Relaxed structures: TiBi2FeO6

One point defect at a time was put into TiBi2FeO6: O vacancy (4-fold site); Bi vacancy (site 1 of 2); Bi vacancy (site 2 of 2). The perfect cell has 30 atoms. Its lattice was held, and the atoms relaxed.

TiBi2FeO6 (R3), spin-polarized, relaxed in HSE06:
{"group": "R3", "cell": {"a": 5.657, "c": 13.992}, "sites": [["Bi", "3a", 0, 0, 0.4982], ["Bi", "3a", 0, 0, 0.9982], ["Fe", "3a", 0, 0, 0.2745], ["O", "9b", 0.0369, 0.4371, 0.5514], ["O", "9b", 0.1036, 0.7697, 0.3879], ["Ti", "3a", 0, 0, 0.7818]]}

A neutral O vacancy (4-fold site) in TiBi2FeO6 (R3), 30-atom cell, spin-polarized, relaxed in HSE06:
29
Lattice="2.8286 4.8993 0 2.8286 -4.8993 0 0 0 -13.9915" pbc="T T T"
O 4.081 -2.711 -13.211
O 1.254 -2.089 -13.194
O 3.174 0.051 -13.245
Ti 2.816 1.678 -12.368
Bi 2.815 -1.594 -11.678
O 1.844 0.542 -10.941
O 4.386 1.334 -10.948
O 2.439 3.099 -10.915
Fe 0.093 0.008 -10.133
Bi 2.98 1.683 -9.347
O 4.204 -0.557 -8.634
O 3.207 -3.337 -8.492
O 1.327 -1.243 -8.53
Ti 3.055 -1.596 -7.737
Bi 0.226 -0.041 -6.98
O 2.447 -0.224 -6.395
O 4.386 -2.105 -6.348
Fe 2.833 1.574 -5.394
Bi 2.618 -1.997 -4.795
O 1.147 1.091 -3.951
O 4.007 0.711 -3.876
O 3.029 3.287 -3.885
Ti 5.558 -0.028 -3.044
Bi 2.721 1.62 -2.316
O 2.251 -3.373 -1.56
O 4.52 -1.027 -1.598
O 1.373 -0.265 -1.642
Fe 2.748 -1.589 -0.817
Bi 5.562 0.08 -0.015

A neutral O vacancy (4-fold site) in TiBi2FeO6 (R3), 30-atom cell, spin-polarized, relaxed in PBEsol:
29
Lattice="2.8067 4.8614 0 2.8067 -4.8614 0 0 0 -13.557" pbc="T T T"
Bi 5.533 0.017 -13.438
O 3.162 0.021 -12.867
O 3.978 -2.725 -12.85
O 1.216 -2.043 -12.818
Ti 2.763 1.644 -11.981
Bi 2.764 -1.588 -11.141
O 1.76 0.547 -10.625
O 4.351 1.288 -10.597
O 2.366 3.147 -10.587
Fe 0.09 0.021 -9.739
Bi 2.932 1.719 -8.871
O 1.4 -1.239 -8.572
O 4.181 -0.44 -8.367
O 3.232 -3.302 -8.275
Ti 2.936 -1.527 -7.555
Bi 5.51 0.176 -6.509
O 4.388 -2.054 -6.151
O 2.461 -0.162 -6.203
Fe 3.115 1.617 -5.467
Bi 2.702 -1.855 -4.57
O 3.974 0.566 -3.845
O 1.1 1.076 -3.839
O 3.064 3.179 -3.836
Ti 5.518 -0.086 -2.951
Bi 2.692 1.546 -2.25
O 1.416 -0.38 -1.569
O 2.282 -3.376 -1.528
O 4.455 -1.107 -1.545
Fe 2.727 -1.644 -0.728

A neutral O vacancy (4-fold site) in TiBi2FeO6 (R3), 30-atom cell, spin-polarized, relaxed in r2SCAN:
29
Lattice="2.831 4.9034 0 2.831 -4.9034 0 0 0 -13.7586" pbc="T T T"
Bi 5.582 0.045 -13.69
O 3.179 0.053 -13.074
O 4.04 -2.733 -13.032
O 1.221 -2.058 -13.011
Ti 2.796 1.667 -12.18
Bi 2.793 -1.602 -11.43
O 1.823 0.56 -10.778
O 4.388 1.339 -10.775
O 2.403 3.144 -10.736
Fe 0.103 0.014 -9.931
Bi 2.974 1.733 -9.135
O 1.401 -1.249 -8.575
O 4.226 -0.47 -8.47
O 3.244 -3.325 -8.376
Ti 2.995 -1.542 -7.664
Bi 2.886 -4.774 -6.748
O 2.429 -0.266 -6.262
O 4.426 -2.126 -6.219
Fe 2.892 1.578 -5.332
Bi 2.672 -1.976 -4.672
O 4 0.635 -3.853
O 1.167 1.071 -3.899
O 3.067 3.239 -3.832
Ti 5.578 -0.061 -2.986
Bi 2.742 1.588 -2.225
O 4.534 -1.078 -1.561
O 1.399 -0.308 -1.594
O 2.276 -3.401 -1.548
Fe 2.762 -1.624 -0.797

A neutral Bi vacancy (site 1 of 2) in TiBi2FeO6 (R3), 30-atom cell, spin-polarized, relaxed in HSE06:
29
Lattice="2.8286 4.8993 0 2.8286 -4.8993 0 0 0 -13.9915" pbc="T T T"
O 4.149 -2.532 -13.261
O 1.39 -2.328 -13.261
O 2.946 -0.04 -13.261
Ti 2.829 1.633 -12.517
Bi 2.829 -1.633 -11.814
O 1.603 0.694 -10.893
O 4.255 1.041 -10.893
O 2.628 3.164 -10.893
Fe 0 0 -10.088
Bi 2.829 1.633 -9.369
O 3.073 -3.303 -8.512
O 1.26 -1.01 -8.512
O 4.152 -0.586 -8.512
Ti 2.829 -1.633 -7.644
Bi 0 0 -6.89
O 1.703 -2.717 -6.255
O 4.33 -2.066 -6.255
O 2.452 -0.116 -6.255
Fe 2.829 1.633 -5.366
Bi 2.829 -1.633 -4.5
O 3.976 0.521 -3.961
O 1.292 1.195 -3.961
O 3.218 3.183 -3.961
Ti 0 0 -2.711
Bi 2.829 1.633 -2.389
O 2.495 -3.273 -1.847
O 4.416 -1.102 -1.847
O 1.575 -0.524 -1.847
Fe 2.829 -1.633 -0.889

A neutral Bi vacancy (site 1 of 2) in TiBi2FeO6 (R3), 30-atom cell, spin-polarized, relaxed in PBEsol:
29
Lattice="2.8067 4.8614 0 2.8067 -4.8614 0 0 0 -13.557" pbc="T T T"
O 4.068 -2.582 -12.9
O 1.344 -2.232 -12.9
O 3.009 -0.048 -12.9
Ti 2.807 1.62 -12.137
Bi 2.807 -1.62 -11.34
O 1.663 0.572 -10.579
O 4.287 1.154 -10.579
O 2.471 3.135 -10.579
Fe 0 0 -9.805
Bi 2.807 1.62 -8.966
O 3.155 -3.279 -8.297
O 1.196 -1.093 -8.297
O 4.069 -0.489 -8.297
Ti 2.807 -1.62 -7.435
Bi 0 0 -6.574
O 1.71 -2.751 -6.084
O 4.335 -2.005 -6.084
O 2.376 -0.105 -6.084
Fe 2.807 1.62 -5.226
Bi 2.807 -1.62 -4.227
O 3.949 0.474 -3.861
O 1.243 1.204 -3.861
O 3.228 3.183 -3.861
Ti 0 0 -2.672
Bi 2.807 1.62 -2.182
O 2.405 -3.226 -1.799
O 4.399 -1.166 -1.799
O 1.617 -0.469 -1.799
Fe 2.807 -1.62 -0.772

A neutral Bi vacancy (site 1 of 2) in TiBi2FeO6 (R3), 30-atom cell, spin-polarized, relaxed in r2SCAN:
29
Lattice="2.831 4.9034 0 2.831 -4.9034 0 0 0 -13.7586" pbc="T T T"
O 4.122 -2.569 -13.066
O 1.376 -2.285 -13.066
O 2.995 -0.049 -13.066
Ti 2.831 1.634 -12.318
Bi 2.831 -1.634 -11.565
O 1.64 0.641 -10.727
O 4.287 1.099 -10.727
O 2.567 3.163 -10.727
Fe 0 0 -9.937
Bi 2.831 1.634 -9.163
O 3.124 -3.309 -8.401
O 1.234 -1.051 -8.401
O 4.135 -0.543 -8.401
Ti 2.831 -1.634 -7.54
Bi 0 0 -6.724
O 1.716 -2.749 -6.163
O 4.354 -2.043 -6.163
O 2.423 -0.112 -6.163
Fe 2.831 1.634 -5.289
Bi 2.831 -1.634 -4.364
O 3.975 0.501 -3.902
O 1.277 1.21 -3.902
O 3.241 3.192 -3.902
Ti 0 0 -2.678
Bi 2.831 1.634 -2.278
O 2.459 -3.266 -1.814
O 4.43 -1.141 -1.814
O 1.604 -0.497 -1.814
Fe 2.831 -1.634 -0.826

A neutral Bi vacancy (site 2 of 2) in TiBi2FeO6 (R3), 30-atom cell, spin-polarized, relaxed in HSE06:
29
Lattice="2.8286 4.8993 0 2.8286 -4.8993 0 0 0 -13.9915" pbc="T T T"
Bi 0 0 -13.918
O 4.062 -2.701 -13.192
O 1.287 -2.168 -13.192
O 3.136 -0.031 -13.192
Ti 2.829 1.633 -12.349
Bi 2.829 -1.633 -11.396
O 1.737 0.517 -10.938
O 4.341 1.246 -10.938
O 2.408 3.137 -10.938
Fe 0 0 -9.82
Bi 2.829 1.633 -9.289
O 3.202 -3.179 -8.863
O 1.303 -1.183 -8.863
O 3.981 -0.537 -8.863
Ti 2.829 -1.633 -7.924
O 1.576 -2.527 -6.368
O 4.229 -2.271 -6.368
O 2.68 -0.101 -6.368
Fe 2.829 1.633 -5.686
Bi 2.829 -1.633 -4.912
O 4.139 0.691 -3.831
O 1.357 0.97 -3.831
O 2.99 3.239 -3.831
Ti 0 0 -3.03
Bi 2.829 1.633 -2.359
O 2.561 -3.37 -1.509
O 4.466 -0.996 -1.509
O 1.458 -0.533 -1.509
Fe 2.829 -1.633 -0.635

A neutral Bi vacancy (site 2 of 2) in TiBi2FeO6 (R3), 30-atom cell, spin-polarized, relaxed in PBEsol:
29
Lattice="2.8067 4.8614 0 2.8067 -4.8614 0 0 0 -13.557" pbc="T T T"
Bi 0 0 -13.384
O 3.993 -2.766 -12.857
O 1.221 -2.075 -12.857
O 3.206 -0.02 -12.857
Ti 2.807 1.62 -12.002
Bi 2.807 -1.62 -10.85
O 1.726 0.485 -10.627
O 4.33 1.252 -10.627
O 2.364 3.124 -10.627
Fe 0 0 -9.542
Bi 2.807 1.62 -8.885
O 3.224 -3.144 -8.612
O 1.279 -1.221 -8.612
O 3.917 -0.497 -8.612
Ti 2.807 -1.62 -7.554
O 1.588 -2.558 -6.177
O 4.228 -2.207 -6.177
O 2.604 -0.096 -6.177
Fe 2.807 1.62 -5.424
Bi 2.807 -1.62 -4.605
O 4.024 0.577 -3.775
O 1.294 1.088 -3.775
O 3.102 3.197 -3.775
Ti 0 0 -2.981
Bi 2.807 1.62 -2.158
O 2.428 -3.34 -1.521
O 4.486 -1.089 -1.521
O 1.507 -0.432 -1.521
Fe 2.807 -1.62 -0.636

A neutral Bi vacancy (site 2 of 2) in TiBi2FeO6 (R3), 30-atom cell, spin-polarized, relaxed in r2SCAN:
29
Lattice="2.831 4.9034 0 2.831 -4.9034 0 0 0 -13.7586" pbc="T T T"
Bi 0 0 -13.643
O 4.046 -2.745 -13.012
O 1.262 -2.132 -13.012
O 3.185 -0.027 -13.012
Ti 2.831 1.634 -12.164
Bi 2.831 -1.634 -11.123
O 1.744 0.5 -10.764
O 4.357 1.26 -10.764
O 2.392 3.143 -10.764
Fe 0 0 -9.664
Bi 2.831 1.634 -9.066
O 3.231 -3.178 -8.721
O 1.294 -1.209 -8.721
O 3.968 -0.516 -8.721
Ti 2.831 -1.634 -7.733
O 1.589 -2.553 -6.258
O 4.247 -2.251 -6.258
O 2.657 -0.1 -6.258
Fe 2.831 1.634 -5.531
Bi 2.831 -1.634 -4.759
O 4.106 0.657 -3.808
O 1.347 1.019 -3.808
O 3.04 3.228 -3.808
Ti 0 0 -3.015
Bi 2.831 1.634 -2.263
O 2.508 -3.372 -1.516
O 4.497 -1.045 -1.516
O 1.488 -0.486 -1.516
Fe 2.831 -1.634 -0.637
